Relaxed structures: LaLuCu2O6

Hydrostatic pressure was applied to LaLuCu2O6. The atoms and the lattice relaxed at each pressure.

LaLuCu2O6 (R32), unstable to distortion according to a learned potential, relaxed in PBEsol (GPAW):
{"group": "R32", "cell": {"a": 5.451, "c": 12.747}, "sites": [["Cu", "6c", 0, 0, 0.251], ["La", "3b", 0, 0, 0.5], ["Lu", "3a", 0, 0, 0], ["O", "9d", 0, 0.4028, 0], ["O", "9e", 0, 0.5625, 0.5]]}

LaLuCu2O6 (R32), unstable to distortion according to a learned potential, relaxed in r2SCAN-L (VASP):
{"group": "R32", "cell": {"a": 5.473, "c": 12.842}, "sites": [["Cu", "6c", 0, 0, 0.2508], ["La", "3b", 0, 0, 0.5], ["Lu", "3a", 0, 0, 0], ["O", "9d", 0, 0.4042, 0], ["O", "9e", 0, 0.5617, 0.5]]}

LaLuCu2O6 (R32), at 4 GPa, relaxed in r2SCAN (VASP):
{"group": "R32", "cell": {"a": 5.414, "c": 12.74}, "sites": [["Cu", "6c", 0, 0, 0.2508], ["La", "3b", 0, 0, 0.5], ["Lu", "3a", 0, 0, 0], ["O", "9d", 0, 0.4079, 0], ["O", "9e", 0, 0.5582, 0.5]]}

LaLuCu2O6 (R32), at 4 GPa, relaxed in PBEsol (GPAW):
{"group": "R32", "cell": {"a": 5.418, "c": 12.64}, "sites": [["Cu", "6c", 0, 0, 0.2511], ["La", "3b", 0, 0, 0.5], ["Lu", "3a", 0, 0, 0], ["O", "9d", 0, 0.4039, 0], ["O", "9e", 0, 0.5613, 0.5]]}

LaLuCu2O6 (R32), at 4 GPa, relaxed in r2SCAN-L (VASP):
{"group": "R32", "cell": {"a": 5.438, "c": 12.733}, "sites": [["Cu", "6c", 0, 0, 0.2509], ["La", "3b", 0, 0, 0.5], ["Lu", "3a", 0, 0, 0], ["O", "9d", 0, 0.4055, 0], ["O", "9e", 0, 0.5604, 0.5]]}

LaLuCu2O6 (R32), at 8 GPa, relaxed in r2SCAN (VASP):
{"group": "R32", "cell": {"a": 5.383, "c": 12.648}, "sites": [["Cu", "6c", 0, 0, 0.2509], ["La", "3b", 0, 0, 0.5], ["Lu", "3a", 0, 0, 0], ["O", "9d", 0, 0.409, 0], ["O", "9e", 0, 0.5571, 0.5]]}

LaLuCu2O6 (R32), at 8 GPa, relaxed in PBEsol (GPAW):
{"group": "R32", "cell": {"a": 5.388, "c": 12.544}, "sites": [["Cu", "6c", 0, 0, 0.2512], ["La", "3b", 0, 0, 0.5], ["Lu", "3a", 0, 0, 0], ["O", "9d", 0, 0.4049, 0], ["O", "9e", 0, 0.5602, 0.5]]}

LaLuCu2O6 (R32), at 8 GPa, relaxed in r2SCAN-L (VASP):
{"group": "R32", "cell": {"a": 5.406, "c": 12.637}, "sites": [["Cu", "6c", 0, 0, 0.2509], ["La", "3b", 0, 0, 0.5], ["Lu", "3a", 0, 0, 0], ["O", "9d", 0, 0.4067, 0], ["O", "9e", 0, 0.5592, 0.5]]}

LaLuCu2O6 (R32), at 12 GPa, relaxed in r2SCAN (VASP):
{"group": "R32", "cell": {"a": 5.355, "c": 12.563}, "sites": [["Cu", "6c", 0, 0, 0.2509], ["La", "3b", 0, 0, 0.5], ["Lu", "3a", 0, 0, 0], ["O", "9d", 0, 0.41, 0], ["O", "9e", 0, 0.5561, 0.5]]}

LaLuCu2O6 (R32), at 12 GPa, relaxed in PBEsol (GPAW):
{"group": "R32", "cell": {"a": 5.359, "c": 12.457}, "sites": [["Cu", "6c", 0, 0, 0.2512], ["La", "3b", 0, 0, 0.5], ["Lu", "3a", 0, 0, 0], ["O", "9d", 0, 0.4058, 0], ["O", "9e", 0, 0.5592, 0.5]]}

LaLuCu2O6 (R32), at 12 GPa, relaxed in r2SCAN-L (VASP):
{"group": "R32", "cell": {"a": 5.376, "c": 12.55}, "sites": [["Cu", "6c", 0, 0, 0.251], ["La", "3b", 0, 0, 0.5], ["Lu", "3a", 0, 0, 0], ["O", "9d", 0, 0.4077, 0], ["O", "9e", 0, 0.5581, 0.5]]}
